Relaxed structures: NbWMo4

In NbWMo4, every W atom was replaced by Ti, Ru or Ta. Each began in the structure of NbWMo4, and the atoms and the lattice relaxed within its symmetry.

NbWMo4 (P3m1), relaxed in PBEsol (our DFT code):
{"group": "P3m1", "cell": {"a": 4.465, "c": 5.456}, "sites": [["Mo", "1a", 0, 0, 0.8325], ["Mo", "1b", "1/3", "2/3", 0.9999], ["Mo", "1c", "2/3", "1/3", 0.1653], ["Mo", "1c", "2/3", "1/3", 0.6674], ["Nb", "1a", 0, 0, 0.332], ["W", "1b", "1/3", "2/3", 0.503]]}

NbWMo4 (P3m1), relaxed in optB86b-vdW (VASP):
{"group": "P3m1", "cell": {"a": 4.488, "c": 5.486}, "sites": [["Mo", "1a", 0, 0, 0.8325], ["Mo", "1b", "1/3", "2/3", 0.9998], ["Mo", "1c", "2/3", "1/3", 0.1646], ["Mo", "1c", "2/3", "1/3", 0.6675], ["Nb", "1a", 0, 0, 0.3321], ["W", "1b", "1/3", "2/3", 0.5035]]}

NbWMo4 (P3m1), relaxed in BEEF-vdW (VASP):
{"group": "P3m1", "cell": {"a": 4.518, "c": 5.519}, "sites": [["Mo", "1a", 0, 0, 0.8322], ["Mo", "1b", "1/3", "2/3", 0.0003], ["Mo", "1c", "2/3", "1/3", 0.1654], ["Mo", "1c", "2/3", "1/3", 0.6671], ["Nb", "1a", 0, 0, 0.3319], ["W", "1b", "1/3", "2/3", 0.5031]]}

NbWMo4 (P3m1), relaxed in r2SCAN+SOC (our DFT code):
{"group": "P3m1", "cell": {"a": 4.497, "c": 5.488}, "sites": [["Mo", "1a", 0, 0, 0.8321], ["Mo", "1b", "1/3", "2/3", 0.0002], ["Mo", "1c", "2/3", "1/3", 0.1654], ["Mo", "1c", "2/3", "1/3", 0.667], ["Nb", "1a", 0, 0, 0.3319], ["W", "1b", "1/3", "2/3", 0.5033]]}

NbWMo4 (P3m1), relaxed in HSE06 (our DFT code):
{"group": "P3m1", "cell": {"a": 4.472, "c": 5.477}, "sites": [["Mo", "1a", 0, 0, 0.8319], ["Mo", "1b", "1/3", "2/3", 0.0007], ["Mo", "1c", "2/3", "1/3", 0.1653], ["Mo", "1c", "2/3", "1/3", 0.667], ["Nb", "1a", 0, 0, 0.3317], ["W", "1b", "1/3", "2/3", 0.5035]]}

NbWMo4 (P3m1), relaxed in HISS (our DFT code):
{"group": "P3m1", "cell": {"a": 4.465, "c": 5.464}, "sites": [["Mo", "1a", 0, 0, 0.8315], ["Mo", "1b", "1/3", "2/3", 0.0011], ["Mo", "1c", "2/3", "1/3", 0.1654], ["Mo", "1c", "2/3", "1/3", 0.6668], ["Nb", "1a", 0, 0, 0.3315], ["W", "1b", "1/3", "2/3", 0.5038]]}

NbTiMo4 (P3m1), relaxed in PBEsol (our DFT code):
{"group": "P3m1", "cell": {"a": 4.463, "c": 5.425}, "sites": [["Mo", "1a", 0, 0, 0.8295], ["Mo", "1b", "1/3", "2/3", 0.9996], ["Mo", "1c", "2/3", "1/3", 0.1671], ["Mo", "1c", "2/3", "1/3", 0.6697], ["Nb", "1a", 0, 0, 0.33], ["Ti", "1b", "1/3", "2/3", 0.5041]]}

NbTiMo4 (P3m1), relaxed in optB86b-vdW (VASP):
{"group": "P3m1", "cell": {"a": 4.486, "c": 5.459}, "sites": [["Mo", "1a", 0, 0, 0.8294], ["Mo", "1b", "1/3", "2/3", 0.9995], ["Mo", "1c", "2/3", "1/3", 0.1667], ["Mo", "1c", "2/3", "1/3", 0.6697], ["Nb", "1a", 0, 0, 0.3302], ["Ti", "1b", "1/3", "2/3", 0.5045]]}

NbTiMo4 (P3m1), relaxed in BEEF-vdW (VASP):
{"group": "P3m1", "cell": {"a": 4.52, "c": 5.487}, "sites": [["Mo", "1a", 0, 0, 0.8291], ["Mo", "1b", "1/3", "2/3", 0.0002], ["Mo", "1c", "2/3", "1/3", 0.1673], ["Mo", "1c", "2/3", "1/3", 0.6692], ["Nb", "1a", 0, 0, 0.3298], ["Ti", "1b", "1/3", "2/3", 0.5044]]}

NbTiMo4 (P3m1), relaxed in r2SCAN+SOC (our DFT code):
{"group": "P3m1", "cell": {"a": 4.503, "c": 5.449}, "sites": [["Mo", "1a", 0, 0, 0.8288], ["Mo", "1b", "1/3", "2/3", 0.0001], ["Mo", "1c", "2/3", "1/3", 0.1673], ["Mo", "1c", "2/3", "1/3", 0.67], ["Nb", "1a", 0, 0, 0.3291], ["Ti", "1b", "1/3", "2/3", 0.5047]]}

NbTiMo4 (P3m1), relaxed in HSE06 (our DFT code):
{"group": "P3m1", "cell": {"a": 4.496, "c": 5.388}, "sites": [["Mo", "1a", 0, 0, 0.8278], ["Mo", "1b", "1/3", "2/3", 0.0012], ["Mo", "1c", "2/3", "1/3", 0.1669], ["Mo", "1c", "2/3", "1/3", 0.6707], ["Nb", "1a", 0, 0, 0.3276], ["Ti", "1b", "1/3", "2/3", 0.5058]]}

NbTiMo4 (P3m1), relaxed in HISS (our DFT code):
{"group": "P3m1", "cell": {"a": 4.512, "c": 5.338}, "sites": [["Mo", "1a", 0, 0, 0.8264], ["Mo", "1b", "1/3", "2/3", 0.0024], ["Mo", "1c", "2/3", "1/3", 0.1683], ["Mo", "1c", "2/3", "1/3", 0.6696], ["Nb", "1a", 0, 0, 0.3269], ["Ti", "1b", "1/3", "2/3", 0.5064]]}

NbRuMo4 (P3m1), relaxed in PBEsol (our DFT code):
{"group": "P3m1", "cell": {"a": 4.404, "c": 5.482}, "sites": [["Mo", "1a", 0, 0, 0.8287], ["Mo", "1b", "1/3", "2/3", 0], ["Mo", "1c", "2/3", "1/3", 0.1652], ["Mo", "1c", "2/3", "1/3", 0.6784], ["Nb", "1a", 0, 0, 0.3338], ["Ru", "1b", "1/3", "2/3", 0.494]]}

NbRuMo4 (P3m1), relaxed in optB86b-vdW (VASP):
{"group": "P3m1", "cell": {"a": 4.429, "c": 5.514}, "sites": [["Mo", "1a", 0, 0, 0.8288], ["Mo", "1b", "1/3", "2/3", 0.0001], ["Mo", "1c", "2/3", "1/3", 0.164], ["Mo", "1c", "2/3", "1/3", 0.679], ["Nb", "1a", 0, 0, 0.3338], ["Ru", "1b", "1/3", "2/3", 0.4942]]}

NbRuMo4 (P3m1), relaxed in BEEF-vdW (VASP):
{"group": "P3m1", "cell": {"a": 4.459, "c": 5.55}, "sites": [["Mo", "1a", 0, 0, 0.8289], ["Mo", "1b", "1/3", "2/3", 0.0004], ["Mo", "1c", "2/3", "1/3", 0.1646], ["Mo", "1c", "2/3", "1/3", 0.6789], ["Nb", "1a", 0, 0, 0.3337], ["Ru", "1b", "1/3", "2/3", 0.4936]]}

NbRuMo4 (P3m1), relaxed in r2SCAN+SOC (our DFT code):
{"group": "P3m1", "cell": {"a": 4.433, "c": 5.523}, "sites": [["Mo", "1a", 0, 0, 0.8286], ["Mo", "1b", "1/3", "2/3", 0.0009], ["Mo", "1c", "2/3", "1/3", 0.1642], ["Mo", "1c", "2/3", "1/3", 0.6782], ["Nb", "1a", 0, 0, 0.3339], ["Ru", "1b", "1/3", "2/3", 0.4943]]}

NbRuMo4 (P3m1), relaxed in HSE06 (our DFT code):
{"group": "P3m1", "cell": {"a": 4.409, "c": 5.495}, "sites": [["Mo", "1a", 0, 0, 0.8287], ["Mo", "1b", "1/3", "2/3", 0.0018], ["Mo", "1c", "2/3", "1/3", 0.1626], ["Mo", "1c", "2/3", "1/3", 0.6785], ["Nb", "1a", 0, 0, 0.3339], ["Ru", "1b", "1/3", "2/3", 0.4945]]}

NbRuMo4 (P3m1), relaxed in HISS (our DFT code):
{"group": "P3m1", "cell": {"a": 4.404, "c": 5.48}, "sites": [["Mo", "1a", 0, 0, 0.8284], ["Mo", "1b", "1/3", "2/3", 0.0029], ["Mo", "1c", "2/3", "1/3", 0.1619], ["Mo", "1c", "2/3", "1/3", 0.6774], ["Nb", "1a", 0, 0, 0.3342], ["Ru", "1b", "1/3", "2/3", 0.4952]]}

NbTaMo4 (P3m1), relaxed in PBEsol (our DFT code):
{"group": "P3m1", "cell": {"a": 4.494, "c": 5.481}, "sites": [["Mo", "1a", 0, 0, 0.832], ["Mo", "1b", "1/3", "2/3", 0.0001], ["Mo", "1c", "2/3", "1/3", 0.1654], ["Mo", "1c", "2/3", "1/3", 0.6702], ["Nb", "1a", 0, 0, 0.3289], ["Ta", "1b", "1/3", "2/3", 0.5034]]}

NbTaMo4 (P3m1), relaxed in optB86b-vdW (VASP):
{"group": "P3m1", "cell": {"a": 4.519, "c": 5.513}, "sites": [["Mo", "1a", 0, 0, 0.8318], ["Mo", "1b", "1/3", "2/3", 0.0002], ["Mo", "1c", "2/3", "1/3", 0.1648], ["Mo", "1c", "2/3", "1/3", 0.6704], ["Nb", "1a", 0, 0, 0.3289], ["Ta", "1b", "1/3", "2/3", 0.504]]}

NbTaMo4 (P3m1), relaxed in BEEF-vdW (VASP):
{"group": "P3m1", "cell": {"a": 4.55, "c": 5.544}, "sites": [["Mo", "1a", 0, 0, 0.8312], ["Mo", "1b", "1/3", "2/3", 0.0007], ["Mo", "1c", "2/3", "1/3", 0.1659], ["Mo", "1c", "2/3", "1/3", 0.67], ["Nb", "1a", 0, 0, 0.3285], ["Ta", "1b", "1/3", "2/3", 0.5038]]}

NbTaMo4 (P3m1), relaxed in r2SCAN+SOC (our DFT code):
{"group": "P3m1", "cell": {"a": 4.528, "c": 5.512}, "sites": [["Mo", "1a", 0, 0, 0.831], ["Mo", "1b", "1/3", "2/3", 0.0006], ["Mo", "1c", "2/3", "1/3", 0.1659], ["Mo", "1c", "2/3", "1/3", 0.67], ["Nb", "1a", 0, 0, 0.3285], ["Ta", "1b", "1/3", "2/3", 0.5039]]}

NbTaMo4 (P3m1), relaxed in HSE06 (our DFT code):
{"group": "P3m1", "cell": {"a": 4.51, "c": 5.489}, "sites": [["Mo", "1a", 0, 0, 0.8307], ["Mo", "1b", "1/3", "2/3", 0.001], ["Mo", "1c", "2/3", "1/3", 0.1668], ["Mo", "1c", "2/3", "1/3", 0.6695], ["Nb", "1a", 0, 0, 0.3282], ["Ta", "1b", "1/3", "2/3", 0.5038]]}

NbTaMo4 (P3m1), relaxed in HISS (our DFT code):
{"group": "P3m1", "cell": {"a": 4.51, "c": 5.469}, "sites": [["Mo", "1a", 0, 0, 0.8295], ["Mo", "1b", "1/3", "2/3", 0.0018], ["Mo", "1c", "2/3", "1/3", 0.167], ["Mo", "1c", "2/3", "1/3", 0.6696], ["Nb", "1a", 0, 0, 0.3274], ["Ta", "1b", "1/3", "2/3", 0.5046]]}
